Relaxed structures: Sr2MgAg3Al4

One point defect at a time was put into Sr2MgAg3Al4: Al vacancy (site 3 of 3); Ag interstitial. The perfect cell has 30 atoms. Its lattice was held, and the atoms relaxed.

Sr2MgAg3Al4 (P-4m2), relaxed in PBEsol:
{"group": "P-4m2", "cell": {"a": 4.412, "c": 11.317}, "sites": [["Ag", "1b", 0.5, 0.5, 0], ["Ag", "2g", 0, 0.5, 0.3732], ["Al", "1c", 0.5, 0.5, 0.5], ["Al", "1d", 0, 0, 0.5], ["Al", "2g", 0, 0.5, 0.1441], ["Mg", "1a", 0, 0, 0], ["Sr", "2g", 0, 0.5, 0.7432]]}

A neutral Al vacancy (site 3 of 3) in Sr2MgAg3Al4 (P-4m2), 30-atom cell, relaxed in PBEsol:
29
Lattice="4.4124 4.4124 0 -8.8248 4.4124 0 0 0 11.3175" pbc="T T T"
Ag -2.206 6.619 0.032
Ag -2.374 2.221 0.113
Ag -6.451 6.603 0.113
Al -6.713 4.375 1.576
Al -2.112 4.45 1.576
Al 2.206 4.412 1.585
Sr -4.415 2.229 2.888
Sr -4.41 6.596 2.888
Sr 0 2.206 2.988
Ag -6.614 4.402 4.2
Ag -2.211 4.423 4.2
Ag 2.206 4.412 4.209
Al -2.295 2.216 5.662
Al -4.412 4.412 5.678
Al -0.015 4.492 5.659
Al -6.529 6.608 5.662
Al -2.206 6.619 5.68
Al -4.398 8.745 5.659
Ag 0 2.206 6.936
Ag -4.373 6.61 7.197
Ag -0.039 6.628 7.197
Sr -2.235 4.34 8.431
Sr 2.206 4.412 8.353
Sr -6.59 4.484 8.431
Al -0.049 6.42 9.816
Al -4.363 6.818 9.816
Mg -0.041 0.555 11.126
Mg 0.041 3.858 11.126
Mg -4.412 4.412 11.287

A neutral Ag interstitial in Sr2MgAg3Al4 (P-4m2), 30-atom cell, relaxed in PBEsol:
31
Lattice="4.4124 4.4124 0 -8.8248 4.4124 0 0 0 11.3175" pbc="T T T"
Ag -2.296 2.129 0.02
Mg -0.172 4.447 0.074
Ag -4.635 6.299 0.739
Al 2.204 4.315 1.595
Al -6.524 4.515 1.598
Al -2.467 4.64 1.653
Sr -0.126 2.237 2.859
Sr -0.024 6.628 2.928
Sr -4.421 6.776 3.444
Ag 2.126 4.444 4.198
Ag -6.656 4.493 4.228
Ag -2.254 4.453 4.234
Al -2.212 2.22 5.619
Al -0.052 4.368 5.629
Al -0.062 0.157 5.702
Al 2.022 2.256 5.682
Al -4.47 4.362 5.657
Al -2.172 6.673 5.693
Ag 0.007 6.567 6.997
Ag -4.48 6.657 6.959
Ag -0.098 2.254 7.154
Sr -2.322 4.377 8.279
Sr 2.164 4.347 8.398
Sr -6.653 4.466 8.364
Al -0.085 6.377 9.471
Al -4.339 6.598 9.52
Al -0.257 2.274 9.651
Mg -4.352 3.995 11.069
Mg 0.011 0.066 11.243
Ag 1.724 2.299 11.233
Ag -2.081 6.681 11.188
